MnFeB2O6 (P-1)

The starting structure is that of MnB2SnO6 (R-3), with Sn replaced by Fe.

Method
VASP relaxed the atoms and the lattice in PBE+U, with PBE PAW potentials (B, O, Mn_pv, Fe_pv), a 520 eV cutoff, Gaussian smearing of 0.05 eV, U = 3.9 eV on Mn d, U = 5.3 eV on Fe d and 5×4×3 k-points along the computed cell's own vectors. r2SCAN was run once at that geometry, with no U, from the same starting spins. The spins are collinear and spin–orbit coupling is left out, so no moment has an orbital part. An atom's moment is the part within a sphere round it, so the atoms' moments needn't add up to the cell's. In a test, such moments on V to Ni lay typically 0.2 to 0.4 μB from measured ordered moments. In a test, a search of spin orders like the one below ended with antiparallel spins for three in four known antiferromagnets, and with parallel ones for seven in eight ferromagnets.

Computing times, on virtual CPUs of a shared server
Method | k-points | Work | Runs | Total CPU time
PBE+U (VASP) | 5×4×3 | 1 cell of 20 atoms, relaxed | 14 | 2.5 h
r2SCAN (VASP) | 5×4×3 | 1 cell of 20 atoms, fixed geometry | 1 | 30 min
A total includes any relaxation, mostly from another method's geometry, and further runs for band edges, spin states, other properties or references, whose cells and meshes can differ.

A machine-learned potential finds that the relaxed structure, once disturbed, distorts and gains about 13 meV per atom or more. The PBE+U formation energy is against the pure elements, each relaxed by the same method but with no U on Mn or Fe. It includes the fitted corrections of Wang et al. (2021) that the Materials Project uses: −0.687 eV for each O, −1.668 eV for each Mn and −2.256 eV for each Fe. In a test on known compounds, such values lay typically 0.05 eV per atom from measured enthalpies, and over 0.18 in one case of ten. It doesn't show whether the crystal is stable against other compounds.

Results
Property | Method and value
Net spin moment of the 20-atom cell | PBE+U gives 0.00 μB, r2SCAN gives 0.00 μB
Formation energy | PBE+U gives −2.332 eV/atom
Volume | PBE+U gives 9.39 Å³ per atom

In PBE+U the state given has antiparallel spins that cancel, and a gap at the computed k-points. Its spins started with sizes of 5 μB on Mn and 5 μB on Fe. The cell was doubled to hold this order. The crystal was first relaxed from a start with parallel spins, and two other patterns of signs were then tried at that geometry. The lower lay 36 meV per atom of Fe or Mn below the first state, so it was relaxed in its turn and is the one given. The first had parallel spins, with a net moment of 18.00 μB for this cell. An order that wasn't tried may lie lower. The relaxation kept the symmetry of the atoms and their starting spins. Any distortions of under 0.02 Å were then averaged out. The crystal started in the space group R-3 and ended in P-1. That change may belong to this one state at 0 K, and need not be seen in a sample.

Structure
The crystal is triclinic (P-1). Its 20-atom cell in extended XYZ format, in Å:
20
Lattice="2.2613 -4.0788 0.0686 -2.279 -1.2862 -4.8806 4.7197 2.9166 -5.0515" pbc="T T T"
B 4.701 -2.487 -6.163
B 0.001 0.039 -3.7
B 0.071 -2.549 -6.112
B 4.631 0.101 -3.751
O 0.75 -1.328 -6.121
O 3.307 -2.499 -6.131
O 3.947 1.286 -3.714
O 0.755 -3.734 -6.15
O 3.952 -1.12 -3.743
O 1.396 0.051 -3.733
O 5.38 -1.266 -6.172
O 0.956 -1.275 -1.199
O 1.578 -2.855 -3.594
O 3.124 0.406 -6.269
O -0.678 -1.182 -3.692
O 3.747 -1.173 -8.665
Mn 0 0 0
Mn 2.351 -1.224 -4.932
Fe 2.36 1.458 -2.526
Fe -0.009 -2.683 -2.406

Spin moments in μB, in the same order of atoms:
PBE+U: 0.00 0.00 0.00 0.00 −0.03 −0.03 −0.06 −0.06 −0.03 −0.03 0.03 0.03 0.06 0.06 0.03 0.03 3.94 −3.94 −4.34 4.34
r2SCAN: 0.00 0.00 0.00 0.00 −0.06 −0.06 −0.08 −0.08 −0.06 −0.06 0.06 0.06 0.08 0.08 0.06 0.06 3.81 −3.81 −4.16 4.16